Computed properties of Sc6AsP2Sb2Bi (C2/m)

This crystal was derived from Sc6As3Sb2Bi (C2/m) by replacing 66.7% of the As by P in an ordered pattern.

We optimised the atoms and lattice with plane-wave r2SCAN in VASP, keeping the symmetry. For comparison we relaxed it with PBEsol (VASP) and the machine-learned potential PET-MAD-S 1.6.

Computing times, on virtual CPUs of a shared AMD EPYC server
Method | k-points | One run
r2SCAN (VASP) | 8×4×8 | 3.6 min on 16 CPUs
PBEsol (VASP) | 8×4×8 | 3.1 min on 8 CPUs
SCAN (VASP) | 8×4×8 | 4.9 min on 12 CPUs
rMS-RPBEl (VASP) | 8×4×8 | 5.1 min on 8 CPUs
PET-MAD-S 1.6 | n/a | under 1 s on 1 CPU
One run is the wall time to compute the 12-atom cell from scratch, at fixed geometry with those k-points, plus any analysis of its bands, orbitals and charges, which differs between methods.

The formation energy's elemental references include orthorhombic P. The density of states is a broadened average over interpolated bands, and can be 20% or more from the value at the Fermi level itself.

data_Sc6AsP2Sb2Bi
_symmetry_space_group_name_H-M 'C2/m'
_symmetry_Int_Tables_number 12
_cell_length_a 17.531
_cell_length_b 3.957
_cell_length_c 8.066
_cell_angle_alpha 90
_cell_angle_beta 104.99
_cell_angle_gamma 90
loop_
_atom_site_label
_atom_site_fract_x
_atom_site_fract_y
_atom_site_fract_z
Sc1 0.1639 0 0.6005
Sc2 0.1752 0 0.068
Sc3 0.4919 0 0.2647
As1 0 0 0.5
P1 0.3327 0 0.1667
Sb1 0.6651 0 0.3315
Bi1 0 0 0

At 0 K, PET-MAD-S 1.6 finds no imaginary vibration in a supercell of 24 atoms. Its r2SCAN energy of mixing from Sc6As3Sb2Bi and Sc6P3Sb2Bi in the C2/m structure is +3 meV/atom.

Property | Method and value
Formation energy (eV/atom) | r2SCAN gives −1.317, PBEsol gives −1.173, PET-MAD-S 1.6 gives −1.327
Volume per atom (Å³) | r2SCAN gives 22.52, PBEsol gives 21.65, PET-MAD-S 1.6 gives 22.46
Bulk modulus (GPa) | PET-MAD-S 1.6 gives 79
Density of states within 0.4 eV of E_F (states/eV per atom) | r2SCAN gives 0.21, PBEsol gives 0.31

It has no band gap in r2SCAN, and the states at the Fermi level are mainly Sc d.